Computed properties of InGa4Sb3Te3 (Pmm2)

InGa4Sb3Te3 was built from Al5Sb3Te3 (Pmm2) by replacing Al by Ga, then replacing 20% of the Ga by In in an ordered pattern.

Method
r2SCAN: meta-GGA DFT (our DFT code), gave the structure
HSE06: hybrid DFT (VASP), at the r2SCAN geometry
PBEsol: plane-wave DFT (our DFT code), relaxed for itself

Computing times, on virtual CPUs of a shared AMD EPYC server
Method | k-points | One run
r2SCAN (our DFT code) | 6×2×5 | 1.8 min on 1 CPU
PBEsol (our DFT code) | 6×2×5 | 81 s on 1 CPU
LAK (VASP) | 6×2×5 | not given
HSE06 (VASP) | 4×1×3 | not given
One run is the wall time to compute the 11-atom cell from scratch, at fixed geometry with those k-points, plus any analysis of its bands, orbitals and charges, which differs between methods.

Spin-orbit coupling is left out of the properties listed below, though the crystal holds Sb and Te.

Structure
The crystal is orthorhombic, Pmm2 (No. 25), with a = 4.335 Å, b = 13.033 Å, c = 6.232 Å. Its sites are In 1a (0, 0, 0.002); Ga 2g (0, 0.3416, 0.009), 2h (1/2, 0.1731, 0.506); Sb 1c (1/2, 0, 0.283), 2g (0, 0.1796, 0.751); Te 1b (0, 1/2, 0.765), 2h (1/2, 0.3433, 0.272). In has 4 Sb at 2.78 to 2.82 Å.

Stability
At 0 K, r2SCAN finds no imaginary vibration at the zone centre. Its r2SCAN energy of mixing from Ga5Sb3Te3 and In5Sb3Te3 in the Pmm2 structure is +14 meV/atom.

Properties
Property | Method and value
Band gap (eV) | r2SCAN gives 0.39, HSE06 gives 0.80, PBEsol gives 0.03
Formation energy (eV/atom) | r2SCAN gives −0.293, PBEsol gives −0.157
Volume per atom (Å³) | r2SCAN gives 32.01, PBEsol gives 31.19
Bulk modulus (GPa) | PBEsol gives 32
Harmonic-mean hole mass (m_e) | r2SCAN gives 0.44
Shear modulus (GPa) | PBEsol gives 17

In r2SCAN the valence edge is mainly Te p.